Relaxed structures: NbWS3Se

In NbWS3Se, every W atom was replaced by Mo or Sn. Each began in the structure of NbWS3Se, and the atoms and the lattice relaxed within its symmetry.

NbWS3Se (P3m1), relaxed in r2SCAN+rVV10 (VASP):
{"group": "P3m1", "cell": {"a": 3.291, "c": 12.471}, "sites": [["Nb", "1a", 0, 0, 0.7476], ["S", "1a", 0, 0, 0.3774], ["S", "1c", "2/3", "1/3", 0.621], ["S", "1c", "2/3", "1/3", 0.8746], ["Se", "1a", 0, 0, 0.1224], ["W", "1c", "2/3", "1/3", 0.2571]]}

NbMoS3Se (P3m1), relaxed in PBE+D3(BJ) (VASP):
{"group": "P3m1", "cell": {"a": 3.257, "c": 12.078}, "sites": [["Mo", "1c", "2/3", "1/3", 0.2574], ["Nb", "1a", 0, 0, 0.7479], ["S", "1a", 0, 0, 0.382], ["S", "1c", "2/3", "1/3", 0.6172], ["S", "1c", "2/3", "1/3", 0.8788], ["Se", "1a", 0, 0, 0.1168]]}

NbSnS3Se (P3m1), unstable to distortion according to a learned potential, relaxed in PBE+D3(BJ) (VASP):
{"group": "P3m1", "cell": {"a": 3.464, "c": 11.842}, "sites": [["Nb", "1a", 0, 0, 0.7479], ["S", "1a", 0, 0, 0.3949], ["S", "1c", "2/3", "1/3", 0.6208], ["S", "1c", "2/3", "1/3", 0.875], ["Se", "1a", 0, 0, 0.1024], ["Sn", "1c", "2/3", "1/3", 0.259]]}

NbSnS3Se (P3m1), unstable to distortion according to a learned potential, relaxed in r2SCAN+rVV10 (VASP):
{"group": "P3m1", "cell": {"a": 3.495, "c": 12.319}, "sites": [["Nb", "1a", 0, 0, 0.7474], ["S", "1a", 0, 0, 0.3871], ["S", "1c", "2/3", "1/3", 0.6245], ["S", "1c", "2/3", "1/3", 0.8704], ["Se", "1a", 0, 0, 0.1126], ["Sn", "1c", "2/3", "1/3", 0.2579]]}
